Relaxed structures: YScInN3

In YScInN3, every Y atom was replaced by Al, Ga or La. Each began in the structure of YScInN3, and the atoms and the lattice relaxed within its symmetry.

YScInN3 (P2/m), relaxed in HSE06:
{"group": "P2/m", "cell": {"a": 5.764, "b": 3.329, "c": 7.999, "beta": 90.06}, "sites": [["In", "1a", 0, 0, 0], ["In", "1e", 0.5, 0.5, 0], ["N", "1c", 0, 0, 0.5], ["N", "1h", 0.5, 0.5, 0.5], ["N", "2m", 0.3432, 0, 0.1656], ["N", "2n", 0.1758, 0.5, 0.8302], ["Sc", "2m", 0.3353, 0, 0.6698], ["Y", "2n", 0.1679, 0.5, 0.3292]]}

AlScInN3 (P2/m), relaxed in PBEsol:
{"group": "P2/m", "cell": {"a": 5.414, "b": 3.122, "c": 7.642, "beta": 90.03}, "sites": [["Al", "2n", 0.1643, 0.5, 0.661], ["In", "1a", 0, 0, 0], ["In", "1e", 0.5, 0.5, 0], ["N", "1c", 0, 0, 0.5], ["N", "1h", 0.5, 0.5, 0.5], ["N", "2m", 0.3184, 0, 0.8119], ["N", "2n", 0.1574, 0.5, 0.1818], ["Sc", "2m", 0.3311, 0, 0.3386]]}

GaScInN3 (P2/m), unstable to distortion according to a learned potential, relaxed in PBEsol:
{"group": "P2/m", "cell": {"a": 5.495, "b": 3.148, "c": 7.727, "beta": 90.49}, "sites": [["Ga", "2n", 0.1744, 0.5, 0.6608], ["In", "1a", 0, 0, 0], ["In", "1e", 0.5, 0.5, 0], ["N", "1c", 0, 0, 0.5], ["N", "1h", 0.5, 0.5, 0.5], ["N", "2m", 0.3161, 0, 0.8136], ["N", "2n", 0.1742, 0.5, 0.1738], ["Sc", "2m", 0.3272, 0, 0.3383]]}

GaScInN3 (P2/m), unstable to distortion according to a learned potential, relaxed in r2SCAN:
{"group": "P2/m", "cell": {"a": 5.496, "b": 3.16, "c": 7.748, "beta": 90.34}, "sites": [["Ga", "2n", 0.1707, 0.5, 0.6629], ["In", "1a", 0, 0, 0], ["In", "1e", 0.5, 0.5, 0], ["N", "1c", 0, 0, 0.5], ["N", "1h", 0.5, 0.5, 0.5], ["N", "2m", 0.319, 0, 0.816], ["N", "2n", 0.1688, 0.5, 0.1749], ["Sc", "2m", 0.3277, 0, 0.3391]]}

LaScInN3 (P2/m), unstable to distortion according to a learned potential, relaxed in PBEsol:
{"group": "P2/m", "cell": {"a": 6.026, "b": 3.431, "c": 8.149, "beta": 90.43}, "sites": [["In", "1a", 0, 0, 0], ["In", "1e", 0.5, 0.5, 0], ["La", "2n", 0.1673, 0.5, 0.6787], ["N", "1c", 0, 0, 0.5], ["N", "1h", 0.5, 0.5, 0.5], ["N", "2m", 0.3698, 0, 0.8343], ["N", "2n", 0.1792, 0.5, 0.1593], ["Sc", "2m", 0.3421, 0, 0.3264]]}

LaScInN3 (P2/m), unstable to distortion according to a learned potential, relaxed in r2SCAN:
{"group": "P2/m", "cell": {"a": 6.066, "b": 3.445, "c": 8.229, "beta": 90.49}, "sites": [["In", "1a", 0, 0, 0], ["In", "1e", 0.5, 0.5, 0], ["La", "2n", 0.167, 0.5, 0.6771], ["N", "1c", 0, 0, 0.5], ["N", "1h", 0.5, 0.5, 0.5], ["N", "2m", 0.3714, 0, 0.835], ["N", "2n", 0.1784, 0.5, 0.157], ["Sc", "2m", 0.3439, 0, 0.3246]]}

LaScInN3 (P2/m), held on the lattice of YScInN3, relaxed in HSE06:
{"group": "P2/m", "cell": {"a": 5.764, "b": 3.329, "c": 7.999, "beta": 90.06}, "sites": [["In", "1a", 0, 0, 0], ["In", "1e", 0.5, 0.5, 0], ["La", "2n", 0.1678, 0.5, 0.3199], ["N", "1c", 0, 0, 0.5], ["N", "1h", 0.5, 0.5, 0.5], ["N", "2m", 0.3604, 0, 0.1577], ["N", "2n", 0.184, 0.5, 0.8376], ["Sc", "2m", 0.3374, 0, 0.6725]]}

LaScInN3 (P2/m), held on the lattice of YScInN3, relaxed in PBEsol:
{"group": "P2/m", "cell": {"a": 5.756, "b": 3.325, "c": 7.96, "beta": 90.04}, "sites": [["In", "1a", 0, 0, 0], ["In", "1e", 0.5, 0.5, 0], ["La", "2n", 0.1684, 0.5, 0.3184], ["N", "1c", 0, 0, 0.5], ["N", "1h", 0.5, 0.5, 0.5], ["N", "2m", 0.3614, 0, 0.1583], ["N", "2n", 0.1851, 0.5, 0.8354], ["Sc", "2m", 0.336, 0, 0.6705]]}

LaScInN3 (P2/m), held on the lattice of YScInN3, relaxed in r2SCAN:
{"group": "P2/m", "cell": {"a": 5.784, "b": 3.34, "c": 8.021, "beta": 90.06}, "sites": [["In", "1a", 0, 0, 0], ["In", "1e", 0.5, 0.5, 0], ["La", "2n", 0.1678, 0.5, 0.3197], ["N", "1c", 0, 0, 0.5], ["N", "1h", 0.5, 0.5, 0.5], ["N", "2m", 0.3616, 0, 0.1578], ["N", "2n", 0.1844, 0.5, 0.8376], ["Sc", "2m", 0.3373, 0, 0.6722]]}
